Computed properties of Hg2Be4S3Se3 (P3m1)

Hg2Be4S3Se3 was modelled from Hg2Zn4S3Se3 (P3m1; itself made from ZnS by substitution) by replacing Zn by Be.

Structure relaxed by HSE06 in the program VASP. Also run on that structure: TASK (VASP). Relaxed separately: r2SCAN (VASP) and the machine-learned potential MACE-MPA-0+D3(BJ).

Computing times, on virtual CPUs of a shared AMD EPYC server
Method | k-points | One run
HSE06 (VASP) | 4×4×1 | 6.2 min on 2 CPUs
r2SCAN (VASP) | 8×8×2 | 4.2 min on 2 CPUs
TASK (VASP) | 8×8×2 | 5.5 min on 1 CPU
r2SCANh (VASP) | 4×4×1 | 2.8 min on 2 CPUs
MACE-MPA-0+D3(BJ) | n/a | under 1 s on 1 CPU
One run is the wall time to compute the 12-atom cell from scratch, at fixed geometry with those k-points, plus any analysis of its bands, orbitals and charges, which differs between methods. Semilocal runs correct the energies, forces and stresses of HSE06 (VASP) for a coarse k-mesh, and a single run's time leaves them out.

Spin-orbit coupling is left out of the properties listed below, though the crystal holds Hg. The formation energy's elemental references include the S8 molecule. TASK is a meta-GGA for band gaps, whose exchange depends strongly on the kinetic energy density, with LDA correlation. The HSE06 k-mesh is coarse, which can put its gap about 0.05 eV off.

The crystal is trigonal (P3m1). Its primitive cell in extended XYZ format, in Å:
12
Lattice="3.7548 0 0 -1.8774 3.2517 0 0 0 18.8942" pbc="T T T"
S 1.877 1.084 17.507
S 0 0 14.82
S 1.877 1.084 5.22
Be 1.877 1.084 15.461
Be 0 0 12.756
Be 1.877 1.084 3.17
Be 0 2.168 9.793
Se 0 0 9.073
Se 0 2.168 12.003
Se 0 2.168 2.461
Hg 0 0 6.494
Hg 0 2.168 18.777

Hg has 3 S at 2.51 and 1 Se at 2.58 Å.

Property | HSE06 | r2SCAN | MACE-MPA-0+D3(BJ) | TASK
Band gap (eV) | 2.03 | 1.33 | n/a | 1.92
Formation energy (eV/atom) | −0.670 | −0.679 | −0.599 | n/a
Volume per atom (Å³) | 19.22 | 19.37 | 19.02 | n/a
Bulk modulus (GPa) | n/a | n/a | 79 | n/a
Harmonic-mean electron mass (m_e) | 0.265 | 0.251 | n/a | 0.336
Harmonic-mean hole mass (m_e) | 0.70 | 0.70 | n/a | 0.82

In HSE06 the gap is direct; the valence edge is mainly S p.

At 0 K, MACE-MPA-0+D3(BJ) finds no imaginary vibration in a supercell of 48 atoms.